Relaxed structures: In3GaS4Te2

In In3GaS4Te2, every In atom was replaced by Al or Sb. Each began in the structure of In3GaS4Te2, and the atoms and the lattice relaxed within its symmetry.

Al3GaS4Te2 (Cm), relaxed in r2SCAN (VASP):
{"group": "Cm", "cell": {"a": 13.212, "b": 3.84, "c": 11.338, "beta": 116.26}, "sites": [["Al", "2a", 0.152, 0, 0.0936], ["Al", "2a", 0.1804, 0, 0.5878], ["Al", "2a", 0.33, 0.5, 0.413], ["Ga", "2a", 0.347, 0.5, 0.9192], ["S", "2a", 0.1845, 0.5, 0.4727], ["S", "2a", 0.3108, 0, 0.2895], ["S", "2a", 0.3378, 0, 0.79], ["S", "2a", 0.4948, 0.5, 0.1153], ["Te", "2a", 0.0062, 0, 0.6266], ["Te", "2a", 0.1566, 0.5, 0.9424]]}

Al3GaS4Te2 (Cm), relaxed in PBEsol (VASP):
{"group": "Cm", "cell": {"a": 13.038, "b": 3.808, "c": 11.219, "beta": 116.0}, "sites": [["Al", "2a", 0.1514, 0, 0.0938], ["Al", "2a", 0.1811, 0, 0.5893], ["Al", "2a", 0.3307, 0.5, 0.4127], ["Ga", "2a", 0.3472, 0.5, 0.92], ["S", "2a", 0.1802, 0.5, 0.4681], ["S", "2a", 0.3159, 0, 0.2874], ["S", "2a", 0.3428, 0, 0.7902], ["S", "2a", 0.4935, 0.5, 0.1198], ["Te", "2a", 0.0056, 0, 0.6323], ["Te", "2a", 0.1516, 0.5, 0.9363]]}

Sb3GaS4Te2 (Cm), unstable to distortion according to a learned potential, relaxed in r2SCAN (VASP):
{"group": "Cm", "cell": {"a": 12.651, "b": 3.736, "c": 15.414, "beta": 110.72}, "sites": [["Ga", "2a", 0.1169, 0, 0.088], ["S", "2a", 0.1196, 0.5, 0.1735], ["S", "2a", 0.299, 0.5, 0.6953], ["S", "2a", 0.3631, 0, 0.519], ["S", "2a", 0.4936, 0.5, 0.9402], ["Sb", "2a", 0.2111, 0, 0.5869], ["Sb", "2a", 0.2894, 0.5, 0.382], ["Sb", "2a", 0.3048, 0.5, 0.9433], ["Te", "2a", 0.3302, 0, 0.0877], ["Te", "2a", 0.4724, 0.5, 0.3339]]}

Sb3GaS4Te2 (Cm), unstable to distortion according to a learned potential, relaxed in PBEsol (VASP):
{"group": "Cm", "cell": {"a": 12.251, "b": 3.7, "c": 14.748, "beta": 111.13}, "sites": [["Ga", "2a", 0.376, 0.5, 0.9138], ["S", "2a", 0.0031, 0, 0.0679], ["S", "2a", 0.1357, 0.5, 0.4765], ["S", "2a", 0.2137, 0, 0.2995], ["S", "2a", 0.3776, 0, 0.8223], ["Sb", "2a", 0.1968, 0, 0.0594], ["Sb", "2a", 0.2166, 0, 0.62], ["Sb", "2a", 0.3021, 0.5, 0.416], ["Te", "2a", 0.0226, 0, 0.6712], ["Te", "2a", 0.1557, 0.5, 0.9035]]}

Sb3GaS4Te2 (Cm), held on the lattice of In3GaS4Te2, relaxed in r2SCAN (VASP):
{"group": "Cm", "cell": {"a": 13.705, "b": 4.022, "c": 11.898, "beta": 115.26}, "sites": [["Ga", "2a", 0.3632, 0.5, 0.9134], ["S", "2a", 0.0018, 0, 0.1031], ["S", "2a", 0.1489, 0.5, 0.5729], ["S", "2a", 0.3571, 0, 0.8103], ["S", "2a", 0.4422, 0, 0.278], ["Sb", "2a", 0.1169, 0, 0.6779], ["Sb", "2a", 0.1753, 0, 0.101], ["Sb", "2a", 0.3491, 0.5, 0.3159], ["Te", "2a", 0.1606, 0.5, 0.9183], ["Te", "2a", 0.3849, 0.5, 0.5593]]}

Sb3GaS4Te2 (Cm), held on the lattice of In3GaS4Te2, relaxed in PBEsol (VASP):
{"group": "Cm", "cell": {"a": 13.467, "b": 3.974, "c": 11.725, "beta": 115.01}, "sites": [["Ga", "2a", 0.1368, 0, 0.0848], ["S", "2a", 0.0605, 0.5, 0.7298], ["S", "2a", 0.1381, 0.5, 0.1912], ["S", "2a", 0.3528, 0, 0.4351], ["S", "2a", 0.4997, 0.5, 0.8906], ["Sb", "2a", 0.1524, 0, 0.6819], ["Sb", "2a", 0.3223, 0.5, 0.8957], ["Sb", "2a", 0.3783, 0.5, 0.3207], ["Te", "2a", 0.1163, 0, 0.4339], ["Te", "2a", 0.3428, 0, 0.0863]]}
